Relaxed structures: Ca

In pure Ca, a fraction x of the Ca atoms was replaced by Sr. Every composition used one cell of 4 atoms, and the atoms and the lattice relaxed.

Ca (Fm-3m), relaxed in PBEsol+D3(BJ) (VASP):
{"group": "Fm-3m", "cell": {"a": 5.348}, "sites": [["Ca", "4a", 0, 0, 0]]}

Ca (Fm-3m), relaxed in vdW-DF-cx (SIESTA):
{"group": "Fm-3m", "cell": {"a": 5.423}, "sites": [["Ca", "4a", 0, 0, 0]]}

SrCa3 (Pm-3m), relaxed in PBE (Quantum ESPRESSO):
{"group": "Pm-3m", "cell": {"a": 5.653}, "sites": [["Ca", "3c", 0, 0.5, 0.5], ["Sr", "1a", 0, 0, 0]]}

SrCa (P4/mmm), relaxed in PBE (Quantum ESPRESSO):
{"group": "P4/mmm", "cell": {"a": 4.104, "c": 5.731}, "sites": [["Ca", "1d", 0.5, 0.5, 0.5], ["Sr", "1a", 0, 0, 0]]}

SrCa (P4/mmm), relaxed in PBEsol+D3(BJ) (VASP):
{"group": "P4/mmm", "cell": {"a": 3.956, "c": 5.528}, "sites": [["Ca", "1d", 0.5, 0.5, 0.5], ["Sr", "1a", 0, 0, 0]]}

SrCa (P4/mmm), relaxed in r2SCAN (VASP):
{"group": "P4/mmm", "cell": {"a": 4.154, "c": 5.77}, "sites": [["Ca", "1d", 0.5, 0.5, 0.5], ["Sr", "1a", 0, 0, 0]]}

Sr3Ca (Pm-3m), relaxed in PBE (Quantum ESPRESSO):
{"group": "Pm-3m", "cell": {"a": 5.904}, "sites": [["Ca", "1b", 0.5, 0.5, 0.5], ["Sr", "3d", 0, 0, 0.5]]}

Sr (Fm-3m), relaxed in PBEsol+D3(BJ) (VASP):
{"group": "Fm-3m", "cell": {"a": 5.795}, "sites": [["Sr", "4a", 0, 0, 0]]}

Sr (Fm-3m), relaxed in vdW-DF-cx (SIESTA):
{"group": "Fm-3m", "cell": {"a": 5.759}, "sites": [["Sr", "4a", 0, 0, 0]]}
